TaNbMoP3 (P3m1)

The starting structure is that of MoP (P-6m2), with 1/3 of the Mo replaced by Nb and 1/3 of the Mo replaced by Ta in one ordered arrangement.

Structure relaxed by PBEsol in the program VASP. Relaxed separately: the machine-learned potential PET-MAD-S 1.6.

Computing times, on virtual CPUs of a shared server
Method | k-points | One run
PBEsol (VASP) | 14×14×4 | 2.3 min on 1 CPU
PET-MAD-S 1.6 | n/a | under 1 s on 1 CPU
One run is the wall time to compute the 6-atom cell from scratch, at fixed geometry with those k-points, plus any analysis of its bands, orbitals and charges, which differs between methods.

The density of states is a broadened average over interpolated bands, and can be 20% or more from the value at the Fermi level itself. The formation energy's elemental references include orthorhombic P.

The crystal is trigonal, P3m1 (No. 156), with a = 3.261 Å, c = 9.801 Å. Its sites are P 1b (1/3, 2/3, 0.173), 1b (1/3, 2/3, 0.494), 1b (1/3, 2/3, 0.833); Nb 1a (0, 0, 0.663); Mo 1a (0, 0, 0.333); Ta 1a (0, 0, 0.003).

Property | Method and value
Formation energy (eV/atom) | PBEsol gives −0.940, PET-MAD-S 1.6 gives −0.918
Volume per atom (Å³) | PBEsol gives 15.04, PET-MAD-S 1.6 gives 15.34
Bulk modulus (GPa) | PET-MAD-S 1.6 gives 176
Density of states at E_F (states/eV per atom) | PBEsol gives 0.38

It has no band gap in PBEsol, and the states at the Fermi level are mainly Mo d, Nb d and Ta d.

At 0 K, PET-MAD-S 1.6 finds no imaginary vibration in a supercell of 24 atoms.